Computed properties of SrTl2As2 (R-3m)

This crystal was modelled from SrAl2As2 (R-3m) by replacing Al by Tl.

How was it computed?
r2SCAN: meta-GGA DFT (VASP), gave the structure
PBEsol: plane-wave DFT (VASP), relaxed for itself
SevenNet-l3i5: machine-learned potential, relaxed for itself
WC: plane-wave DFT with the Wu-Cohen GGA (GPAW), relaxed for itself

Computing times, on virtual CPUs of a shared AMD EPYC server
Method | k-points | One run
r2SCAN (VASP) | 11×11×11 | not given
r2SCAN (GPAW) | 11×11×11 | 19 min on 8 CPUs
PBEsol (VASP) | 11×11×11 | not given
WC (GPAW) | 11×11×11 | 4 min on 8 CPUs
r2SCAN+rVV10 (VASP) | 11×11×11 | not given
HSE06 (VASP) | 10×10×10 | not given
SevenNet-l3i5 | n/a | under 1 s on 1 CPU
One run is the wall time to compute the 5-atom cell from scratch, at fixed geometry with those k-points, plus any analysis of its bands, orbitals and charges, which differs between methods. HSE06 (VASP) takes its exact exchange from every second k-point along each axis.

The density of states is a broadened average over interpolated bands, and can be 20% or more from the value at the Fermi level itself.

Where are the atoms?
{"space_group": "R-3m (No. 166, hexagonal axes)", "abc_angstrom": [4.376, 4.376, 27.392], "angles": [90, 90, 120], "sites": [["Tl", "6c", 0, 0, 0.4477], ["As", "6c", 0, 0, 0.263], ["Sr", "3a", 0, 0, 0]]}

What does the calculation predict?
Property | r2SCAN | PBEsol | SevenNet-l3i5 | WC
Formation energy (eV/atom) | −0.536 | −0.399 | −0.451 | −0.413
Volume per atom (Å³) | 30.28 | 29.51 | 32.52 | 29.38
Bulk modulus (GPa) | n/a | n/a | 27 | n/a
Density of states at E_F (states/eV per atom) | 0.05 | 0.08 | n/a | 0.07

It has no band gap in r2SCAN, and the states at the Fermi level are mainly As p and Tl s. It has none in HSE06 either.

What is known of its stability?
At 0 K, SevenNet-l3i5 finds no imaginary vibration in a supercell of 80 atoms.